Tetragonal InAlS2 from first principles

The starting structure is a calculated one from the Open Quantum Materials Database.

PBEsol: plane-wave DFT (VASP), gave the structure
PET-OMAD-S: machine-learned potential, relaxed for itself

Computing times, on virtual CPUs of a shared Intel Xeon server
Method | k-points | One run
PBEsol (VASP) | 8×8×8 | 2.4 min on 1 CPU
r2SCAN (VASP) | 8×8×8 | 9.4 min on 1 CPU
SCAN+rVV10 (VASP) | 8×8×8 | 6.9 min on 1 CPU
HSE06 (VASP) | 6×6×6 | 8.6 min on 16 CPUs
PET-OMAD-S | n/a | under 1 s on 1 CPU
One run is the wall time to compute the 8-atom cell from scratch, at fixed geometry with those k-points, plus any analysis of its bands, orbitals and charges, which differs between methods. HSE06 (VASP) takes its exact exchange from every second k-point along each axis.

The formation energy's elemental references include the S8 molecule. The thermal expansion is from quasi-harmonic theory to first order, for the perfect crystal. Against 85 measured crystals, PBEsol's mean coefficient was typically 8% off in insulators and 12% in metals, mostly too low, and one time in ten a quarter off or more. The phonons were computed in supercells, with k-meshes of their own and a smearing of 0.3 eV. The learned potential's expansion is only a rough guide: typically 10% off PBEsol's, and at times a third or more. A metal's electrons add a small part, which the learned potential leaves out. Against 17 measured crystals, PBEsol was typically 15% off along one axis, and one time in ten a third off or more. The c axis is each cell's own axis of highest symmetry.

{"space_group": "I4/mcm (No. 140)", "abc_angstrom": [7.789, 7.789, 5.828], "angles": [90, 90, 90], "sites": [["Al", "4b", 0, 0.5, 0.25], ["S", "8h", 0.3429, 0.1571, 0], ["In", "4c", 0, 0, 0]]}

Formation energy (eV/atom): PBEsol gives −0.843, PET-OMAD-S gives −0.840
Volume per atom (Å³): PBEsol gives 22.10, PET-OMAD-S gives 22.07
Mean linear thermal expansion coefficient at 300 K (10⁻⁶/K): PBEsol gives 20.5, PET-OMAD-S gives 17.3
Thermal expansion coefficient across the c axis at 300 K (10⁻⁶/K): PBEsol gives 27.6, PET-OMAD-S gives 20.5

It has no band gap in PBEsol, and the states at the Fermi level are mainly In p and S p.

At 0 K, PBEsol finds no imaginary vibration at the zone centre, though r2SCAN in the program VASP finds a vibration that is very soft or unstable.